Relaxed structures: NaNiO2

Films of NaNiO2 with (100) faces were cut to different thicknesses. Each has the bulk's composition, and bare surfaces. The in-plane lattice was held at the bulk's, and all atoms relaxed.

The (100) surface of NaNiO2 (C2/m), 5.0 Å film, spin-polarized, relaxed in PBEsol (VASP):
8
Lattice="5.5144 0 0 0 2.8398 0 0 0 17.6465" pbc="T T F"
O 1.432 0 6.342
Ni 0.621 1.42 7.124
Na 3.173 0 7.749
O 5.377 0 8.043
O 2.975 1.42 9.603
Na 5.178 1.42 9.897
Ni 2.216 0 10.523
O 1.405 1.42 11.305

The (100) surface of NaNiO2 (C2/m), 7.5 Å film, spin-polarized, relaxed in PBEsol (VASP):
12
Lattice="5.5144 0 0 0 2.8398 0 0 0 20.1521" pbc="T T F"
O 1.119 0 6.422
Ni 0.426 1.42 7.324
Na 3.137 0 7.356
O 5.204 0 8.253
O 2.5 1.42 9.075
Ni 1.891 0 10.076
Na 4.649 1.42 10.076
O 1.283 1.42 11.078
O 4.093 0 11.899
Na 0.646 0 12.796
Ni 3.357 1.42 12.828
O 2.663 0 13.73

The (100) surface of NaNiO2 (C2/m), 10.0 Å film, spin-polarized, relaxed in PBEsol (VASP):
16
Lattice="5.5144 0 0 0 2.8398 0 0 0 22.6577" pbc="T T F"
O 1.522 0 6.599
Na 3.624 0 7.39
Ni 0.953 1.42 7.602
O 0.161 0 8.579
O 2.522 1.42 9.011
Na 4.627 1.42 10.05
Ni 1.876 0 10.076
O 1.216 1.42 11.129
O 3.513 0 11.528
Na 0.101 0 12.608
Ni 2.852 1.42 12.581
O 2.206 0 13.646
O 4.567 1.42 14.079
Ni 3.776 0 15.056
Na 1.105 1.42 15.267
O 3.206 1.42 16.059
